Relaxed structures: MgLa2TiO6

In MgLa2TiO6, every Ti atom was replaced by Si, Ge, Zr or Hf. Each began in the structure of MgLa2TiO6, and the atoms and the lattice relaxed within its symmetry.

MgLa2TiO6 (C2/m), relaxed in MS1 (VASP):
{"group": "C2/m", "cell": {"a": 9.661, "b": 5.559, "c": 5.594, "beta": 125.25}, "sites": [["La", "4i", 0.2494, 0.5, 0.2606], ["Mg", "2a", 0, 0, 0], ["O", "4i", 0.242, 0.5, 0.8324], ["O", "8j", 0.0498, 0.2546, 0.3066], ["Ti", "2d", 0, 0.5, 0.5]]}

MgLa2SiO6 (C2/m), relaxed in PBEsol (our DFT code):
{"group": "C2/m", "cell": {"a": 9.284, "b": 5.356, "c": 5.396, "beta": 125.36}, "sites": [["La", "4i", 0.2496, 0, 0.7476], ["Mg", "2a", 0, 0, 0], ["O", "4i", 0.2345, 0.5, 0.7852], ["O", "8j", 0.0264, 0.264, 0.293], ["Si", "2d", 0, 0.5, 0.5]]}

MgLa2SiO6 (C2/m), relaxed in MS1 (VASP):
{"group": "C2/m", "cell": {"a": 9.34, "b": 5.389, "c": 5.423, "beta": 125.31}, "sites": [["La", "4i", 0.2496, 0, 0.7468], ["Mg", "2a", 0, 0, 0], ["O", "4i", 0.2338, 0.5, 0.7887], ["O", "8j", 0.0288, 0.2646, 0.296], ["Si", "2d", 0, 0.5, 0.5]]}

MgLa2GeO6 (C2/m), relaxed in PBEsol (our DFT code):
{"group": "C2/m", "cell": {"a": 9.468, "b": 5.456, "c": 5.519, "beta": 125.3}, "sites": [["Ge", "2d", 0, 0.5, 0.5], ["La", "4i", 0.2494, 0, 0.7432], ["Mg", "2a", 0, 0, 0], ["O", "4i", 0.2403, 0.5, 0.8146], ["O", "8j", 0.0405, 0.2571, 0.3012]]}

MgLa2GeO6 (C2/m), relaxed in MS1 (VASP):
{"group": "C2/m", "cell": {"a": 9.517, "b": 5.486, "c": 5.532, "beta": 125.2}, "sites": [["Ge", "2d", 0, 0.5, 0.5], ["La", "4i", 0.2493, 0, 0.7423], ["Mg", "2a", 0, 0, 0], ["O", "4i", 0.2395, 0.5, 0.816], ["O", "8j", 0.0415, 0.2581, 0.303]]}

MgLa2ZrO6 (C2/m), relaxed in PBEsol (our DFT code):
{"group": "C2/m", "cell": {"a": 9.846, "b": 5.654, "c": 5.697, "beta": 124.72}, "sites": [["La", "4i", 0.2476, 0.5, 0.2297], ["Mg", "2a", 0, 0, 0], ["O", "4i", 0.2473, 0.5, 0.6393], ["O", "8j", 0.0612, 0.2496, 0.8122], ["Zr", "2d", 0, 0.5, 0.5]]}

MgLa2ZrO6 (C2/m), relaxed in MS1 (VASP):
{"group": "C2/m", "cell": {"a": 9.918, "b": 5.705, "c": 5.707, "beta": 124.46}, "sites": [["La", "4i", 0.248, 0.5, 0.2289], ["Mg", "2a", 0, 0, 0], ["O", "4i", 0.2464, 0.5, 0.6363], ["O", "8j", 0.0616, 0.2495, 0.8127], ["Zr", "2d", 0, 0.5, 0.5]]}

MgLa2HfO6 (C2/m), relaxed in PBEsol (our DFT code):
{"group": "C2/m", "cell": {"a": 9.825, "b": 5.644, "c": 5.684, "beta": 124.86}, "sites": [["Hf", "2d", 0, 0.5, 0.5], ["La", "4i", 0.248, 0.5, 0.231], ["Mg", "2a", 0, 0, 0], ["O", "4i", 0.2469, 0.5, 0.6407], ["O", "8j", 0.0598, 0.2499, 0.8098]]}

MgLa2HfO6 (C2/m), relaxed in MS1 (VASP):
{"group": "C2/m", "cell": {"a": 9.874, "b": 5.68, "c": 5.685, "beta": 124.69}, "sites": [["Hf", "2d", 0, 0.5, 0.5], ["La", "4i", 0.2485, 0.5, 0.2311], ["Mg", "2a", 0, 0, 0], ["O", "4i", 0.2454, 0.5, 0.6391], ["O", "8j", 0.0592, 0.2505, 0.8085]]}

MgLa2HfO6 (C2/m), relaxed in r2SCAN+D3(BJ)-ATM (our DFT code):
{"group": "C2/m", "cell": {"a": 9.842, "b": 5.659, "c": 5.697, "beta": 124.92}, "sites": [["Hf", "2d", 0, 0.5, 0.5], ["La", "4i", 0.2482, 0.5, 0.2332], ["Mg", "2a", 0, 0, 0], ["O", "4i", 0.2474, 0.5, 0.6449], ["O", "8j", 0.0571, 0.2497, 0.8072]]}

MgLa2SiO6 (C2/m), held on the lattice of MgLa2TiO6, relaxed in r2SCAN (our DFT code):
{"group": "C2/m", "cell": {"a": 9.626, "b": 5.537, "c": 5.593, "beta": 125.38}, "sites": [["La", "4i", 0.2488, 0, 0.7446], ["Mg", "2a", 0, 0, 0], ["O", "4i", 0.2306, 0.5, 0.7925], ["O", "8j", 0.0328, 0.2667, 0.3035], ["Si", "2d", 0, 0.5, 0.5]]}

MgLa2SiO6 (C2/m), held on the lattice of MgLa2TiO6, relaxed in PBEsol (our DFT code):
{"group": "C2/m", "cell": {"a": 9.577, "b": 5.507, "c": 5.572, "beta": 125.39}, "sites": [["La", "4i", 0.2488, 0, 0.7433], ["Mg", "2a", 0, 0, 0], ["O", "4i", 0.2309, 0.5, 0.7977], ["O", "8j", 0.0358, 0.2658, 0.3062], ["Si", "2d", 0, 0.5, 0.5]]}

MgLa2SiO6 (C2/m), held on the lattice of MgLa2TiO6, relaxed in MS1 (VASP):
{"group": "C2/m", "cell": {"a": 9.661, "b": 5.559, "c": 5.594, "beta": 125.25}, "sites": [["La", "4i", 0.249, 0, 0.7419], ["Mg", "2a", 0, 0, 0], ["O", "4i", 0.2297, 0.5, 0.801], ["O", "8j", 0.0383, 0.2666, 0.3091], ["Si", "2d", 0, 0.5, 0.5]]}
